Relaxed structures: Ni2MnGa

In Ni2MnGa, every Ga atom was replaced by Ge, In or Sn. Each began in the structure of Ni2MnGa, and the atoms and the lattice relaxed within its symmetry.

Ni2MnSn (Fm-3m), held on the lattice of Ni2MnGa, spin-polarized, relaxed in PBE (VASP):
{"group": "Fm-3m", "cell": {"a": 5.807}, "sites": [["Mn", "4b", 0, 0, 0.5], ["Ni", "8c", 0.25, 0.25, 0.25], ["Sn", "4a", 0, 0, 0]]}
